Relaxed structures: BaPbLaPO6

Biaxial strain was applied to BaPbLaPO6 in the (001) plane. Positive strain is tensile. The atoms and the rest of the lattice relaxed, so that the only stress is the imposed one.

BaPbLaPO6 (F-43m), +1% biaxial strain in the (001) plane, relaxed in PBEsol (VASP):
{"group": "I-4m2", "cell": {"a": 5.81, "c": 8.08}, "sites": [["Ba", "2b", 0, 0, 0.5], ["La", "2d", 0, 0.5, 0.75], ["O", "4f", 0, 0.5, 0.0369], ["O", "8h", 0.2128, 0.2872, 0.25], ["P", "2c", 0, 0.5, 0.25], ["Pb", "2a", 0, 0, 0]]}

BaPbLaPO6 (F-43m), +2% biaxial strain in the (001) plane, relaxed in PBEsol (VASP):
{"group": "I-4m2", "cell": {"a": 5.868, "c": 8.029}, "sites": [["Ba", "2b", 0, 0, 0.5], ["La", "2d", 0, 0.5, 0.75], ["O", "4f", 0, 0.5, 0.0369], ["O", "8h", 0.2125, 0.2875, 0.25], ["P", "2c", 0, 0.5, 0.25], ["Pb", "2a", 0, 0, 0]]}

BaPbLaPO6 (F-43m), +3% biaxial strain in the (001) plane, relaxed in PBEsol (VASP):
{"group": "I-4m2", "cell": {"a": 5.925, "c": 7.981}, "sites": [["Ba", "2b", 0, 0, 0.5], ["La", "2d", 0, 0.5, 0.75], ["O", "4f", 0, 0.5, 0.0369], ["O", "8h", 0.2122, 0.2878, 0.25], ["P", "2c", 0, 0.5, 0.25], ["Pb", "2a", 0, 0, 0]]}

BaPbLaPO6 (F-43m), +3% biaxial strain in the (001) plane, other dimensions held, relaxed in PBEsol (VASP):
{"group": "I-4m2", "cell": {"a": 5.925, "c": 8.136}, "sites": [["Ba", "2b", 0, 0, 0.5], ["La", "2d", 0, 0.5, 0.75], ["O", "4f", 0, 0.5, 0.0374], ["O", "8h", 0.212, 0.288, 0.25], ["P", "2c", 0, 0.5, 0.25], ["Pb", "2a", 0, 0, 0]]}
